Trigonal La3AsO6 from first principles

This crystal was built from La3BiO6 (R-3) by replacing Bi by As.

We optimised the atoms and lattice with plane-wave r2SCAN in our DFT code, keeping the symmetry. We then ran the hybrid HSE06 (our DFT code) on the result. For comparison we relaxed it with PBEsol (our DFT code) and the machine-learned potential SevenNet-l3i5.

Computing times, on virtual CPUs of a shared Intel Xeon server
Method | k-points | One run
r2SCAN (our DFT code) | 3×3×3 | 93 s on 1 CPU
PBEsol (our DFT code) | 3×3×3 | 55 s on 1 CPU
r2SCAN+D3(BJ)-ATM (our DFT code) | 3×3×3 | 46 s on 1 CPU
SCAN+rVV10 (VASP) | 3×3×3 | not given
DD-RSH-CAM (VASP) | 2×2×2 | not given
HSE06 (our DFT code) | 2×2×2 | 92 s on 1 CPU
SevenNet-l3i5 | n/a | 1.2 s on 1 CPU
One run is the wall time to compute the 20-atom cell from scratch, at fixed geometry with those k-points, plus any analysis of its bands, orbitals and charges, which differs between methods. One run of DD-RSH-CAM (VASP) leaves out the run for its permittivity.

A machine-learned potential finds that this structure, once disturbed, distorts and gains at least 71 meV per atom.

data_La3AsO6
_symmetry_space_group_name_H-M 'R-3'
_symmetry_Int_Tables_number 148
_cell_length_a 10.093
_cell_length_b 10.093
_cell_length_c 11.391
_cell_angle_alpha 90
_cell_angle_beta 90
_cell_angle_gamma 120
loop_
_atom_site_label
_atom_site_fract_x
_atom_site_fract_y
_atom_site_fract_z
O1 0.1852 0.157 0.1149
O2 0.0307 0.2059 0.4047
La1 0.0424 0.2667 0.2014
As1 0 0 0
As2 0 0 0.5

La has 6 O at 2.38 to 2.48 Å; As has 6 O at 2.18 to 2.22 Å.

Property | Method and value
Band gap (eV) | r2SCAN gives 2.92, HSE06 gives 3.71, PBEsol gives 2.67
Formation energy (eV/atom) | r2SCAN gives −2.929, PBEsol gives −2.806, SevenNet-l3i5 gives −2.772
Volume per atom (Å³) | r2SCAN gives 16.75, PBEsol gives 16.39, SevenNet-l3i5 gives 16.97
Bulk modulus (GPa) | PBEsol gives 123, SevenNet-l3i5 gives 105
Harmonic-mean electron mass (m_e) | r2SCAN gives 1.726, PBEsol gives 1.590
Harmonic-mean hole mass (m_e) | r2SCAN gives 2.63, PBEsol gives 2.60
Mean electronic permittivity | r2SCAN gives 4.86, PBEsol gives 5.23

In r2SCAN the gap is indirect; the valence edge is mainly O p and As s.

At 0 K, r2SCAN finds it unstable, with imaginary vibration at the zone centre (down to 271i cm⁻¹).